Relaxed structures: Na2S

In Na2S, every S atom was replaced by O, Se or Te. Each began in the structure of Na2S, and the atoms and the lattice relaxed within its symmetry.

Na2O (P63/mmc), unstable to distortion according to a learned potential, relaxed in PBE (GPAW):
{"group": "P6_3/mmc", "cell": {"a": 3.907, "c": 6.215}, "sites": [["Na", "2a", 0, 0, 0], ["Na", "2d", "1/3", "2/3", 0.75], ["O", "2c", "1/3", "2/3", 0.25]]}

Na2Se (P63/mmc), unstable to distortion according to a learned potential, relaxed in PBE (GPAW):
{"group": "P6_3/mmc", "cell": {"a": 4.875, "c": 6.844}, "sites": [["Na", "2a", 0, 0, 0], ["Na", "2d", "1/3", "2/3", 0.75], ["Se", "2c", "1/3", "2/3", 0.25]]}

Na2Te (P63/mmc), unstable to distortion according to a learned potential, relaxed in PBE (GPAW):
{"group": "P6_3/mmc", "cell": {"a": 5.233, "c": 7.186}, "sites": [["Na", "2a", 0, 0, 0], ["Na", "2d", "1/3", "2/3", 0.75], ["Te", "2c", "1/3", "2/3", 0.25]]}

Na2Se (P63/mmc), held on the lattice of Na2S, relaxed in PBE (GPAW):
{"group": "P6_3/mmc", "cell": {"a": 4.661, "c": 6.647}, "sites": [["Na", "2a", 0, 0, 0], ["Na", "2d", "1/3", "2/3", 0.75], ["Se", "2c", "1/3", "2/3", 0.25]]}
